Relaxed structures: AgAlSe2

The crystal structure of AgAlSe2 was changed from I-42d to P-4m2, P42/m or P3m1. The composition was held, and the atoms and the lattice relaxed within each structure's symmetry.

AgAlSe2 (P42/m), relaxed in r2SCAN:
{"group": "P4_2/m", "cell": {"a": 6.264, "c": 6.12}, "sites": [["Ag", "2c", 0, 0.5, 0], ["Al", "2e", 0, 0, 0.25], ["Se", "4j", 0.179, 0.7614, 0.5]]}

AgAlSe2 (P3m1), relaxed in r2SCAN:
{"group": "P3m1", "cell": {"a": 3.722, "c": 7.136}, "sites": [["Ag", "1a", 0, 0, 0.9995], ["Al", "1b", "1/3", "2/3", 0.4592], ["Se", "1a", 0, 0, 0.6435], ["Se", "1c", "2/3", "1/3", 0.2493]]}
